Relaxed structures: W3MoSeTe7

In W3MoSeTe7, one Te atom in 21 (site 3 of 7) was replaced by As, I or Bi. All runs used one cell of 36 atoms, in which the atoms and the lattice relaxed.

W3MoSeTe7 (P3m1), relaxed in r2SCAN+rVV10:
{"group": "P3m1", "cell": {"a": 3.508, "c": 28.162}, "sites": [["Mo", "1a", 0, 0, 0.3706], ["Se", "1a", 0, 0, 0.1876], ["Te", "1a", 0, 0, 0.0667], ["Te", "1a", 0, 0, 0.5594], ["Te", "1a", 0, 0, 0.688], ["Te", "1c", "2/3", "1/3", 0.3064], ["Te", "1c", "2/3", "1/3", 0.4347], ["Te", "1c", "2/3", "1/3", 0.8128], ["Te", "1c", "2/3", "1/3", 0.9414], ["W", "1a", 0, 0, 0.8771], ["W", "1c", "2/3", "1/3", 0.1314], ["W", "1c", "2/3", "1/3", 0.6237]]}

W3MoSeTe7 (P3m1), relaxed in rVV10:
{"group": "P3m1", "cell": {"a": 3.565, "c": 28.245}, "sites": [["Mo", "1a", 0, 0, 0.6296], ["Se", "1a", 0, 0, 0.8114], ["Te", "1a", 0, 0, 0.3111], ["Te", "1a", 0, 0, 0.4416], ["Te", "1a", 0, 0, 0.9341], ["Te", "1c", "2/3", "1/3", 0.0575], ["Te", "1c", "2/3", "1/3", 0.188], ["Te", "1c", "2/3", "1/3", 0.5646], ["Te", "1c", "2/3", "1/3", 0.6947], ["W", "1a", 0, 0, 0.1227], ["W", "1c", "2/3", "1/3", 0.3763], ["W", "1c", "2/3", "1/3", 0.8684]]}

As substituting for Te (site 3 of 7) in W3MoSeTe7 (P3m1), 1 in 21, relaxed in r2SCAN+rVV10:
{"group": "P31m", "cell": {"a": 6.069, "c": 27.927}, "sites": [["As", "1a", 0, 0, 0.3107], ["Mo", "3c", 0, 0.3247, 0.3667], ["Se", "3c", 0, 0.3319, 0.191], ["Te", "1a", 0, 0, 0.4334], ["Te", "1a", 0, 0, 0.8131], ["Te", "1a", 0, 0, 0.9429], ["Te", "2b", "1/3", "2/3", 0.3034], ["Te", "2b", "1/3", "2/3", 0.4311], ["Te", "2b", "1/3", "2/3", 0.8131], ["Te", "2b", "1/3", "2/3", 0.9429], ["Te", "3c", 0, 0.3333, 0.6873], ["Te", "3c", 0, 0.3335, 0.5574], ["Te", "3c", 0, 0.3338, 0.069], ["W", "1a", 0, 0, 0.1342], ["W", "1a", 0, 0, 0.6224], ["W", "2b", "1/3", "2/3", 0.1345], ["W", "2b", "1/3", "2/3", 0.6225], ["W", "3c", 0, 0.3333, 0.8781]]}

As substituting for Te (site 3 of 7) in W3MoSeTe7 (P3m1), 1 in 21, relaxed in rVV10:
{"group": "P31m", "cell": {"a": 6.167, "c": 28.051}, "sites": [["As", "1a", 0, 0, 0.3098], ["Mo", "3c", 0, 0.3242, 0.3669], ["Se", "3c", 0, 0.3319, 0.1914], ["Te", "1a", 0, 0, 0.4345], ["Te", "1a", 0, 0, 0.8122], ["Te", "1a", 0, 0, 0.9439], ["Te", "2b", "1/3", "2/3", 0.303], ["Te", "2b", "1/3", "2/3", 0.4322], ["Te", "2b", "1/3", "2/3", 0.8122], ["Te", "2b", "1/3", "2/3", 0.9438], ["Te", "3c", 0, 0.3333, 0.6882], ["Te", "3c", 0, 0.3336, 0.5566], ["Te", "3c", 0, 0.3337, 0.0679], ["W", "1a", 0, 0, 0.134], ["W", "1a", 0, 0, 0.6224], ["W", "2b", "1/3", "2/3", 0.1343], ["W", "2b", "1/3", "2/3", 0.6225], ["W", "3c", 0, 0.3331, 0.8781]]}

I substituting for Te (site 3 of 7) in W3MoSeTe7 (P3m1), 1 in 21, relaxed in r2SCAN+rVV10:
{"group": "P31m", "cell": {"a": 6.084, "c": 28.092}, "sites": [["I", "1a", 0, 0, 0.3051], ["Mo", "3c", 0, 0.3423, 0.37], ["Se", "3c", 0, 0.3334, 0.1881], ["Te", "1a", 0, 0, 0.4331], ["Te", "1a", 0, 0, 0.813], ["Te", "1a", 0, 0, 0.9419], ["Te", "2b", "1/3", "2/3", 0.3048], ["Te", "2b", "1/3", "2/3", 0.4351], ["Te", "2b", "1/3", "2/3", 0.813], ["Te", "2b", "1/3", "2/3", 0.9419], ["Te", "3c", 0, 0.3331, 0.5592], ["Te", "3c", 0, 0.3334, 0.0673], ["Te", "3c", 0, 0.3334, 0.6881], ["W", "1a", 0, 0, 0.132], ["W", "1a", 0, 0, 0.6237], ["W", "2b", "1/3", "2/3", 0.132], ["W", "2b", "1/3", "2/3", 0.6236], ["W", "3c", 0, 0.3332, 0.8775]]}

I substituting for Te (site 3 of 7) in W3MoSeTe7 (P3m1), 1 in 21, relaxed in rVV10:
{"group": "P31m", "cell": {"a": 6.18, "c": 28.208}, "sites": [["I", "1a", 0, 0, 0.3041], ["Mo", "3c", 0, 0.3423, 0.3701], ["Se", "3c", 0, 0.3335, 0.1888], ["Te", "1a", 0, 0, 0.434], ["Te", "1a", 0, 0, 0.8122], ["Te", "1a", 0, 0, 0.9429], ["Te", "2b", "1/3", "2/3", 0.3038], ["Te", "2b", "1/3", "2/3", 0.436], ["Te", "2b", "1/3", "2/3", 0.8122], ["Te", "2b", "1/3", "2/3", 0.9428], ["Te", "3c", 0, 0.3331, 0.5584], ["Te", "3c", 0, 0.3333, 0.0662], ["Te", "3c", 0, 0.3334, 0.689], ["W", "1a", 0, 0, 0.1319], ["W", "1a", 0, 0, 0.6238], ["W", "2b", "1/3", "2/3", 0.1319], ["W", "2b", "1/3", "2/3", 0.6237], ["W", "3c", 0, 0.3331, 0.8776]]}

Bi substituting for Te (site 3 of 7) in W3MoSeTe7 (P3m1), 1 in 21, spin-polarized, relaxed in r2SCAN+rVV10:
{"group": "P31m", "cell": {"a": 6.066, "c": 28.243}, "sites": [["Bi", "1a", 0, 0, 0.2998], ["Mo", "3c", 0, 0.3334, 0.3718], ["Se", "3c", 0, 0.3334, 0.1868], ["Te", "1a", 0, 0, 0.435], ["Te", "1a", 0, 0, 0.8128], ["Te", "1a", 0, 0, 0.9413], ["Te", "2b", "1/3", "2/3", 0.3074], ["Te", "2b", "1/3", "2/3", 0.436], ["Te", "2b", "1/3", "2/3", 0.8128], ["Te", "2b", "1/3", "2/3", 0.9413], ["Te", "3c", 0, 0.3332, 0.56], ["Te", "3c", 0, 0.3333, 0.0661], ["Te", "3c", 0, 0.3334, 0.6885], ["W", "1a", 0, 0, 0.1307], ["W", "1a", 0, 0, 0.6243], ["W", "2b", "1/3", "2/3", 0.1307], ["W", "2b", "1/3", "2/3", 0.6243], ["W", "3c", 0, 0.3333, 0.8771]]}

Bi substituting for Te (site 3 of 7) in W3MoSeTe7 (P3m1), 1 in 21, spin-polarized, relaxed in rVV10:
{"group": "P31m", "cell": {"a": 6.169, "c": 28.307}, "sites": [["Bi", "1a", 0, 0, 0.2986], ["Mo", "3c", 0, 0.333, 0.3715], ["Se", "3c", 0, 0.3332, 0.188], ["Te", "1a", 0, 0, 0.4356], ["Te", "1a", 0, 0, 0.812], ["Te", "1a", 0, 0, 0.9423], ["Te", "2b", "1/3", "2/3", 0.3064], ["Te", "2b", "1/3", "2/3", 0.4365], ["Te", "2b", "1/3", "2/3", 0.812], ["Te", "2b", "1/3", "2/3", 0.9423], ["Te", "3c", 0, 0.3332, 0.5589], ["Te", "3c", 0, 0.3334, 0.6892], ["Te", "3c", 0, 0.3334, 0.0656], ["W", "1a", 0, 0, 0.1311], ["W", "1a", 0, 0, 0.6241], ["W", "2b", "1/3", "2/3", 0.1312], ["W", "2b", "1/3", "2/3", 0.6241], ["W", "3c", 0, 0.3333, 0.8772]]}
